Relaxed structures from a DFT study of Si on B's site in BP (F-43m)

They can include metastable forms, forms that only their symmetry keeps from distorting, and reference structures, such as a clean host or a free molecule. Many lattices were held, and may come from another functional.

A supercell with the defect (31 B, 32 P and 1 Si atoms, charge +1), relaxed in r2SCAN:
64
Lattice="0 9.0641 0 -9.0641 0 0 0 0 9.0641" pbc="T T T"
B -2.297 2.3 0.005
B -6.764 6.767 0.005
P -3.408 1.132 1.135
P -5.65 3.414 1.136
P -1.135 3.405 1.135
P -3.416 5.648 1.136
P -7.932 5.656 1.135
P -5.659 7.929 1.135
P -7.819 1.245 1.248
P -1.248 7.816 1.248
B -2.297 0.008 2.297
B -4.529 2.27 2.267
B -0.005 2.3 2.297
B -6.795 4.535 2.267
B -2.267 4.532 2.267
B -9.056 6.767 2.297
B -4.532 6.797 2.267
B -6.764 9.059 2.297
P -5.65 1.133 3.416
P -1.135 1.132 3.408
P -7.931 3.414 3.416
P -3.401 3.398 3.401
P -1.136 5.648 3.416
P -5.666 5.663 3.401
P -7.932 7.929 3.408
P -3.416 7.929 3.416
B -9.063 0.001 4.531
B -4.531 0.001 4.531
B -6.795 2.27 4.532
B -2.267 2.27 4.529
B -9.063 4.533 4.531
B -4.531 4.533 4.531
B -6.795 6.797 4.529
B -2.267 6.797 4.532
P -7.932 1.132 5.659
P -3.416 1.133 5.65
P -5.666 3.398 5.666
P -1.136 3.414 5.65
P -7.931 5.648 5.65
P -3.401 5.663 5.666
P -5.65 7.929 5.65
P -1.135 7.929 5.659
B -6.764 0.008 6.764
B -9.056 2.3 6.764
B -4.532 2.27 6.795
B -6.795 4.532 6.795
B -2.267 4.535 6.795
B -4.529 6.797 6.795
B -0.005 6.767 6.764
B -2.297 9.059 6.764
P -1.248 1.245 7.819
P -7.819 7.816 7.819
P -5.659 1.132 7.932
P -7.932 3.405 7.932
P -3.416 3.414 7.931
P -5.65 5.648 7.931
P -1.135 5.656 7.932
P -3.408 7.929 7.932
Si -9.063 0.001 9.063
B -4.531 0.001 9.063
B -6.764 2.3 9.056
B -9.063 4.533 9.063
B -4.531 4.533 9.063
B -2.297 6.767 9.056

A supercell with the defect (107 B, 108 P and 1 Si atoms, charge +1), relaxed in r2SCAN:
216
Lattice="0 13.5962 0 -13.5962 0 0 0 0 13.5962" pbc="T T T"
B -9.057 0 0
B -4.539 0 0
Si -0.001 -0.001 0.001
B -6.798 2.268 0
B -2.303 2.304 0.006
B -4.545 4.545 0.001
B 0 4.539 0
B -11.328 6.798 0
B -6.798 6.798 0
B -2.268 6.798 0
B -9.051 9.051 0.001
B 0 9.057 0
B -11.293 11.293 0.006
B -6.798 11.328 0
P -7.928 1.135 1.135
P -3.412 1.134 1.134
P -10.172 3.424 1.136
P -5.668 3.402 1.134
P -1.134 3.411 1.134
P -12.462 5.669 1.135
P -7.926 5.67 1.134
P -3.403 5.668 1.134
P -10.194 7.928 1.134
P -5.671 7.925 1.135
P -1.135 7.927 1.135
P -12.462 10.184 1.134
P -7.928 10.194 1.134
P -3.425 10.172 1.137
P -10.185 12.462 1.134
P -5.669 12.461 1.135
P -12.346 1.25 1.249
P -1.251 12.345 1.251
B -6.798 0 2.268
B -2.304 0.006 2.304
B -9.057 2.269 2.269
B -4.536 2.27 2.269
B -0.006 2.304 2.303
B -11.327 4.54 2.269
B -6.797 4.535 2.268
B -2.269 4.537 2.269
B -9.062 6.799 2.268
B -4.534 6.798 2.268
B 0 6.798 2.268
B -11.327 9.06 2.269
B -6.798 9.062 2.268
B -2.269 9.056 2.269
B -13.59 11.293 2.304
B -9.06 11.327 2.269
B -4.54 11.327 2.269
B -11.293 13.59 2.303
P -10.173 1.136 3.424
P -5.669 1.134 3.403
P -1.134 1.134 3.412
P -12.461 3.424 3.424
P -7.928 3.402 3.403
P -3.401 3.4 3.401
P -10.194 5.668 3.403
P -5.666 5.665 3.401
P -1.134 5.668 3.403
P -12.463 7.928 3.403
P -7.931 7.931 3.401
P -3.403 7.927 3.403
P -10.196 10.195 3.401
P -5.669 10.193 3.403
P -1.137 10.172 3.425
P -12.462 12.462 3.412
P -7.928 12.462 3.403
P -3.425 12.459 3.425
B -4.545 0.002 4.545
B 0 0 4.539
B -11.327 2.269 4.539
B -6.798 2.268 4.534
B -2.269 2.27 4.536
B -9.062 4.534 4.533
B -4.533 4.533 4.533
B -0.001 4.545 4.545
B -11.328 6.799 4.534
B -6.798 6.798 4.533
B -2.268 6.798 4.534
B -13.594 9.051 4.545
B -9.063 9.063 4.533
B -4.533 9.063 4.533
B -11.327 11.327 4.536
B -6.798 11.328 4.534
B -2.269 11.327 4.54
B -9.051 13.595 4.545
P -12.462 1.134 5.669
P -7.926 1.134 5.671
P -3.403 1.134 5.669
P -10.194 3.402 5.669
P -5.666 3.401 5.666
P -1.134 3.402 5.668
P -12.462 5.67 5.671
P -7.93 5.666 5.666
P -3.401 5.665 5.666
P -10.196 7.931 5.666
P -5.666 7.93 5.666
P -1.135 7.925 5.671
P -12.463 10.194 5.669
P -7.931 10.195 5.666
P -3.403 10.193 5.669
P -10.194 12.462 5.668
P -5.671 12.462 5.671
P -1.135 12.461 5.669
B -11.328 0 6.798
B -6.798 0 6.798
B -2.268 0 6.798
B -9.061 2.268 6.798
B -4.534 2.268 6.798
B 0 2.268 6.798
B -11.328 4.535 6.798
B -6.798 4.533 6.798
B -2.268 4.535 6.797
B -9.063 6.798 6.798
B -4.533 6.798 6.798
B 0 6.798 6.798
B -11.328 9.062 6.798
B -6.798 9.063 6.798
B -2.268 9.062 6.798
B -9.062 11.329 6.797
B -4.534 11.328 6.798
B 0 11.328 6.798
P -10.194 1.134 7.928
P -5.671 1.134 7.926
P -1.135 1.135 7.928
P -12.462 3.402 7.928
P -7.931 3.401 7.931
P -3.403 3.402 7.928
P -10.196 5.665 7.931
P -5.666 5.666 7.93
P -1.134 5.67 7.926
P -12.462 7.925 7.926
P -7.93 7.93 7.93
P -3.401 7.931 7.931
P -10.194 10.194 7.928
P -5.666 10.195 7.931
P -1.134 10.194 7.928
P -12.462 12.461 7.928
P -7.926 12.462 7.926
P -3.403 12.462 7.928
B -9.051 0.002 9.051
B 0 0 9.057
B -11.326 2.27 9.059
B -6.798 2.268 9.061
B -2.269 2.269 9.057
B -13.594 4.545 9.051
B -9.063 4.534 9.063
B -4.533 4.534 9.062
B -11.328 6.798 9.061
B -6.798 6.798 9.063
B -2.268 6.799 9.062
B -9.062 9.063 9.062
B -4.533 9.063 9.063
B -0.001 9.051 9.051
B -11.327 11.327 9.057
B -6.797 11.329 9.062
B -2.269 11.327 9.06
B -4.545 13.595 9.051
P -12.462 1.134 10.184
P -7.928 1.134 10.194
P -3.424 1.136 10.173
P -10.195 3.401 10.195
P -5.669 3.402 10.194
P -1.136 3.424 10.172
P -12.462 5.668 10.194
P -7.931 5.665 10.196
P -3.403 5.668 10.194
P -10.194 7.928 10.194
P -5.666 7.931 10.196
P -1.134 7.928 10.194
P -12.461 10.172 10.173
P -7.928 10.194 10.194
P -3.401 10.195 10.196
P -10.172 12.46 10.172
P -5.668 12.462 10.194
P -1.134 12.462 10.185
B -11.292 0.008 11.292
B -6.798 0 11.328
B -13.588 2.304 11.292
B -9.059 2.27 11.326
B -4.539 2.269 11.327
B -11.326 4.537 11.326
B -6.798 4.535 11.328
B -2.269 4.54 11.327
B -9.061 6.798 11.328
B -4.534 6.799 11.328
B 0 6.798 11.328
B -11.327 9.057 11.327
B -6.798 9.062 11.328
B -2.269 9.06 11.327
B -9.057 11.327 11.327
B -4.536 11.327 11.327
B -0.006 11.293 11.293
B -2.303 13.59 11.293
P -1.249 1.25 12.346
P -12.346 12.347 12.346
P -10.184 1.134 12.462
P -5.669 1.135 12.462
P -12.462 3.412 12.462
P -7.928 3.402 12.462
P -3.424 3.424 12.461
P -10.194 5.668 12.462
P -5.671 5.67 12.462
P -1.135 5.669 12.462
P -12.462 7.927 12.462
P -7.926 7.925 12.462
P -3.403 7.928 12.463
P -10.173 10.172 12.461
P -5.669 10.194 12.463
P -1.134 10.184 12.462
P -7.928 12.461 12.462
P -3.412 12.462 12.462
B -11.292 2.304 13.588
B -9.051 4.545 13.594
B -4.545 9.051 13.594
B -2.304 11.293 13.59

A supercell with the defect (31 B, 32 P and 1 Si atoms, charge +1), relaxed in HSE06 with r2SCAN's correction to the forces for the k-mesh:
64
Lattice="0 9.0329 0 -9.0329 0 0 0 0 9.0329" pbc="T T T"
B -2.29 2.292 0.006
B -6.74 6.743 0.006
P -3.396 1.128 1.131
P -5.631 3.402 1.132
P -1.131 3.393 1.131
P -7.905 5.637 1.131
P -3.405 5.628 1.132
P -5.64 7.902 1.131
P -7.789 1.244 1.247
P -1.246 7.787 1.246
B -2.289 0.009 2.289
B -4.514 2.262 2.259
B -0.006 2.292 2.29
B -6.771 4.519 2.259
B -2.259 4.517 2.259
B -9.024 6.744 2.289
B -4.516 6.774 2.259
B -6.74 9.027 2.29
P -5.631 1.129 3.405
P -1.131 1.128 3.396
P -7.904 3.402 3.405
P -3.389 3.387 3.389
P -5.646 5.644 3.389
P -1.132 5.628 3.405
P -7.905 7.902 3.396
P -3.405 7.901 3.405
B -9.032 0.001 4.515
B -4.515 0.001 4.515
B -6.771 2.262 4.517
B -2.259 2.262 4.514
B -9.032 4.518 4.515
B -4.515 4.518 4.515
B -6.771 6.774 4.514
B -2.259 6.774 4.516
P -7.905 1.128 5.64
P -3.405 1.129 5.631
P -5.646 3.386 5.647
P -1.132 3.402 5.631
P -7.904 5.628 5.631
P -3.389 5.644 5.646
P -5.631 7.901 5.631
P -1.131 7.902 5.64
B -6.741 0.008 6.741
B -9.025 2.292 6.741
B -0.006 6.743 6.74
B -2.29 9.027 6.74
B -4.517 2.262 6.771
B -6.771 4.516 6.771
B -2.259 4.519 6.771
B -4.514 6.774 6.771
P -1.247 1.244 7.789
P -7.789 7.786 7.789
P -5.64 1.128 7.905
P -7.905 3.393 7.905
P -3.405 3.402 7.904
P -5.631 5.628 7.904
P -1.131 5.637 7.905
P -3.396 7.902 7.905
Si -9.031 0.002 9.031
B -4.515 0.001 9.032
B -6.741 2.292 9.025
B -9.032 4.518 9.032
B -4.515 4.518 9.032
B -2.289 6.744 9.024

A supercell with the defect (31 B, 32 P and 1 Si atoms, charge +1), relaxed in PBEsol with r2SCAN's correction to the forces for the k-mesh:
64
Lattice="0 9.0421 0 -9.0421 0 0 0 0 9.0421" pbc="T T T"
Si 0.001 0.001 -0.001
B -2.292 2.295 0.006
B -6.747 6.75 0.006
P -3.399 1.129 1.132
P -5.636 3.406 1.133
P -1.132 3.397 1.132
P -7.913 5.643 1.132
P -3.409 5.633 1.133
P -5.645 7.91 1.132
P -7.794 1.248 1.25
P -1.252 7.79 1.252
B -2.292 0.009 2.292
B -4.518 2.264 2.261
B -0.006 2.295 2.292
B -6.778 4.524 2.261
B -2.261 4.521 2.261
B -9.033 6.75 2.292
B -4.521 6.781 2.261
B -6.747 9.036 2.292
P -5.636 1.13 3.409
P -1.132 1.129 3.399
P -7.912 3.406 3.409
P -3.393 3.39 3.393
P -5.652 5.649 3.393
P -1.133 5.633 3.409
P -7.913 7.91 3.399
P -3.409 7.909 3.409
B -9.041 0.001 4.52
B -4.52 0.001 4.52
B -6.778 2.264 4.521
B -2.261 2.264 4.518
B -9.041 4.522 4.52
B -4.52 4.522 4.52
B -6.778 6.781 4.518
B -2.261 6.781 4.521
P -7.913 1.129 5.645
P -3.409 1.13 5.636
P -1.133 3.406 5.636
P -7.912 5.634 5.636
P -5.636 7.909 5.636
P -1.132 7.91 5.645
P -5.652 3.39 5.652
P -3.393 5.649 5.652
B -6.747 0.01 6.747
B -9.032 2.295 6.747
B -0.006 6.75 6.747
B -2.292 9.036 6.747
B -4.521 2.264 6.778
B -6.778 4.521 6.778
B -2.261 4.524 6.778
B -4.518 6.781 6.778
P -1.25 1.248 7.794
P -7.794 7.792 7.794
P -5.645 1.129 7.913
P -7.913 3.397 7.913
P -3.409 3.406 7.912
P -5.636 5.634 7.912
P -1.132 5.643 7.913
P -3.399 7.91 7.913
B -4.52 0.001 9.041
B -6.747 2.295 9.032
B -9.041 4.522 9.041
B -4.52 4.522 9.041
B -2.292 6.75 9.033
